Relaxed structures: W3MoO12

One point defect at a time was put into W3MoO12: W vacancy (site 2 of 3); Mo-on-W antisite (site 3 of 3). The perfect cell has 32 atoms. Its lattice was held, and the atoms relaxed.

A neutral W vacancy (site 2 of 3) in W3MoO12 (P4mm), 32-atom cell, spin-polarized, relaxed in PBEsol (GPAW):
{"group": "I4mm", "cell": {"a": 7.496, "c": 15.847}, "sites": [["Mo", "4b", 0, 0.5, 0.4879], ["O", "2a", 0, 0, 0.0159], ["O", "2a", 0, 0, 0.3835], ["O", "2a", 0, 0, 0.631], ["O", "2a", 0, 0, 0.8744], ["O", "4b", 0, 0.5, 0.1264], ["O", "4b", 0, 0.5, 0.3783], ["O", "8d", 0, 0.2451, 0.2495], ["O", "8d", 0, 0.249, 0.504], ["O", "8d", 0, 0.2505, 0.0084], ["O", "8d", 0, 0.2529, 0.7525], ["W", "2a", 0, 0, 0.2751], ["W", "2a", 0, 0, 0.5218], ["W", "2a", 0, 0, 0.7685], ["W", "4b", 0, 0.5, 0.2355]]}

A neutral Mo-on-W antisite (site 3 of 3) in W3MoO12 (P4mm), 32-atom cell, relaxed in PBEsol (GPAW):
{"group": "I4mm", "cell": {"a": 7.496, "c": 15.847}, "sites": [["Mo", "2a", 0, 0, 0.2314], ["Mo", "2a", 0, 0, 0.4819], ["Mo", "2a", 0, 0, 0.9813], ["O", "2a", 0, 0, 0.1239], ["O", "2a", 0, 0, 0.3743], ["O", "2a", 0, 0, 0.6228], ["O", "2a", 0, 0, 0.8733], ["O", "4b", 0, 0.5, 0.1274], ["O", "4b", 0, 0.5, 0.3775], ["O", "8d", 0, 0.2489, 0.9999], ["O", "8d", 0, 0.2492, 0.2501], ["O", "8d", 0, 0.2497, 0.4998], ["O", "8d", 0, 0.2498, 0.7504], ["W", "2a", 0, 0, 0.732], ["W", "4b", 0, 0.5, 0.0171], ["W", "4b", 0, 0.5, 0.2673]]}
